Crystal record: Mn2BiVO6 (Cmcm)

The starting structure is that of Mg2BiVO6 (Cmcm), with Mg replaced by Mn.

Method
VASP relaxed the atoms and the lattice in PBE+U, with PBE PAW potentials (O, V_pv, Mn_pv, Bi), a 520 eV cutoff, Gaussian smearing of 0.05 eV, U = 3.25 eV on V d, U = 3.9 eV on Mn d and 3×3×4 k-points along the computed cell's own vectors. r2SCAN was run once at that geometry, with no U, from the same starting spins. The spins are collinear and spin–orbit coupling is left out, so no moment has an orbital part. An atom's moment is the part within a sphere round it, so the atoms' moments needn't add up to the cell's. In a test, such moments on V to Ni lay typically 0.2 to 0.4 μB from measured ordered moments. In a test, a search of spin orders like the one below ended with antiparallel spins for three in four known antiferromagnets, and with parallel ones for seven in eight ferromagnets.

Computing times, on virtual CPUs of a shared Intel Xeon server
Method | k-points | Work | Runs | Total CPU time
PBE+U (VASP) | 3×3×4 | 1 cell of 20 atoms, relaxed | 6 | 2.7 h
r2SCAN (VASP) | 3×3×4 | 1 cell of 20 atoms, fixed geometry | 1 | 94 min
A total includes any relaxation, mostly from another method's geometry, and further runs for band edges, spin states, other properties or references, whose cells and meshes can differ.

The PBE+U formation energy is against the pure elements, each relaxed by the same method but with no U on V or Mn. It includes the fitted corrections of Wang et al. (2021) that the Materials Project uses: −0.687 eV for each O, −1.700 eV for each V and −1.668 eV for each Mn. In a test on known compounds, such values lay typically 0.05 eV per atom from measured enthalpies, and over 0.18 in one case of ten. It doesn't show whether the crystal is stable against other compounds.

Structure
The crystal is orthorhombic (Cmcm). Its 20-atom cell in JSON:
{"lattice_angstrom": [[4.1481, -6.4394, 0.0], [4.1481, 6.4394, 0.0], [0.0, 0.0, 5.6246]], "species": ["O", "O", "O", "O", "O", "O", "O", "O", "O", "O", "O", "O", "V", "V", "Mn", "Mn", "Mn", "Mn", "Bi", "Bi"], "fractional": [[0.3954, 0.9446, 0.25], [0.6046, 0.0554, 0.75], [0.9446, 0.3954, 0.75], [0.0554, 0.6046, 0.25], [0.6184, 0.3816, 0.4941], [0.3816, 0.6184, 0.9941], [0.3816, 0.6184, 0.5059], [0.6184, 0.3816, 0.0059], [0.1642, 0.1642, 0.0], [0.8358, 0.8358, 0.5], [0.1642, 0.1642, 0.5], [0.8358, 0.8358, 0.0], [0.3017, 0.6983, 0.25], [0.6983, 0.3017, 0.75], [0.3999, 0.2158, 0.25], [0.6001, 0.7842, 0.75], [0.7842, 0.6001, 0.25], [0.2158, 0.3999, 0.75], [0.0864, 0.9136, 0.75], [0.9136, 0.0864, 0.25]]}

Spin moments in μB, in the same order of atoms:
PBE+U: 0.00 0.00 0.00 0.00 0.00 0.00 0.00 0.00 0.00 0.00 0.00 0.00 0.00 0.00 4.58 4.58 −4.58 −4.58 0.00 0.00
r2SCAN: 0.02 0.02 −0.02 −0.02 0.00 0.00 0.00 0.00 0.00 0.00 0.00 0.00 0.00 0.00 4.47 4.47 −4.47 −4.47 0.00 0.00

Results
Property | Method and value
Net spin moment of the 20-atom cell | PBE+U gives 0.00 μB, r2SCAN gives 0.00 μB
Formation energy | PBE+U gives −2.117 eV/atom
Volume | PBE+U gives 15.02 Å³ per atom

In PBE+U the state given has antiparallel spins that cancel, and a gap at the computed k-points. Its spins started with sizes of 5 μB on Mn. The crystal was first relaxed from a start with parallel spins, and two other patterns of signs were then tried at that geometry. The lower lay 9 meV per atom of Mn below the first state, so it was relaxed in its turn and is the one given. The first had parallel spins, with a net moment of 20.00 μB for this cell. So small a difference leaves the true order open. The relaxation kept the symmetry of the atoms and their starting spins. Any distortions of under 0.02 Å were then averaged out.